Crystal record: Ti6Nb3FeRu2 (Cmmm)

Ti6Nb3FeRu2 was modelled from Ti2NbCo (P4/mmm) by replacing 33.3% of the Co by Fe in an ordered pattern, then replacing Co by Ru.

Method
Our DFT code relaxed the cell in PBEsol, with our DFT code's soft PAW datasets, plane waves to 420 eV, Gaussian smearing of 0.1 eV. That geometry also served for the hybrid HSE06 (our DFT code) and r2SCAN (VASP). A copy was also relaxed with the machine-learned potential PET-OMat-S.

Computing times, on virtual CPUs of a shared AMD EPYC server
Method | k-points | One run
PBEsol (our DFT code) | 8×5×8 | 73 s on 1 CPU
r2SCAN (VASP) | 8×5×8 | not given
HSE06 (our DFT code) | 8×5×8 | 60 s on 12 CPUs
HSE12s (our DFT code) | 8×5×8 | 68 s on 12 CPUs
PET-OMat-S | n/a | under 1 s on 1 CPU
One run is the wall time to compute the 12-atom cell from scratch, at fixed geometry with those k-points, plus any analysis of its bands, orbitals and charges, which differs between methods.

The properties listed below are for a state with no moment on Fe. HSE06 tends to make a metal's bands too wide and its moments too large, so a GGA is often nearer to measurement. The density of states is a broadened average over interpolated bands, and can be 20% or more from the value at the Fermi level itself. A review of the runs doubts the density of states and formation energy from r2SCAN (VASP), HSE06 (our DFT code) and HSE12s (our DFT code), as a missing or small moment may come from starting with too little spin, or none.

Structure
{"space_group": "Cmmm (No. 65)", "abc_angstrom": [4.286, 12.832, 6.656], "angles": [90, 90, 90], "sites": [["Ti", "4k", 0, 0, 0.279], ["Ti", "8n", 0, 0.3356, 0.2753], ["Fe", "2c", 0, 0.5, 0.5], ["Ru", "4j", 0, 0.1658, 0.5], ["Nb", "2b", 0, 0.5, 0], ["Nb", "4i", 0, 0.1663, 0]]}

Properties
Formation energy (eV/atom): PBEsol gives −0.300, PET-OMat-S gives −0.286
Volume per atom (Å³): PBEsol gives 15.25, PET-OMat-S gives 15.89
Bulk modulus (GPa): PET-OMat-S gives 158
Density of states within 0.4 eV of E_F (states/eV per atom): PBEsol gives 0.87, HSE06 gives 0.63, r2SCAN gives 0.79

It has no band gap in PBEsol, and the states at the Fermi level are mainly Ti d and Nb d. It has none in HSE06 or HSE12s either.

Stability
At 0 K, PET-OMat-S finds no imaginary vibration in a supercell of 24 atoms.